Computed properties of Rb2CuBiF6 (P4/mmm)

This crystal was derived from K2CuBiF6 (P4/mmm; itself made from KCrF3 by substitution) by replacing K by Rb.

GPAW relaxed the cell in PBEsol, with GPAW's PBE PAW data sets, plane waves to 600 eV, Gaussian smearing of 0.1 eV. A copy was also relaxed with the machine-learned potential PET-MAD-S 1.6.

Computing times, on virtual CPUs of a shared server
Method | k-points | One run
PBEsol (GPAW) | 8×8×4 | 2.6 min on 4 CPUs
PET-MAD-S 1.6 | n/a | 1.1 s on 1 CPU
One run is the wall time to compute the 10-atom cell from scratch, at fixed geometry with those k-points, plus any analysis of its bands, orbitals and charges, which differs between methods.

A machine-learned potential finds that this structure, once disturbed, distorts and gains at least 76 meV per atom.

The crystal is tetragonal (P4/mmm). Its primitive cell in fractional coordinates:
a, b, c = 4.454, 4.454, 9.427 Å; α, β, γ = 90°, 90°, 90°
F 0 0 0.2629
F 0 0.5 0
F 0.5 0 0
F 0 0 0.7371
F 0 0.5 0.5
F 0.5 0 0.5
Rb 0.5 0.5 0.1846
Rb 0.5 0.5 0.8154
Cu 0 0 0
Bi 0 0 0.5

Bi has 6 F at 2.23 to 2.24 Å.

Property | PBEsol | PET-MAD-S 1.6
Formation energy (eV/atom) | −2.167 | −2.412
Volume per atom (Å³) | 18.70 | 18.31
Bulk modulus (GPa) | n/a | 42

It has no band gap in PBEsol.

At 0 K, PET-MAD-S 1.6 finds it unstable, with imaginary vibration at the zone centre (down to 40i cm⁻¹).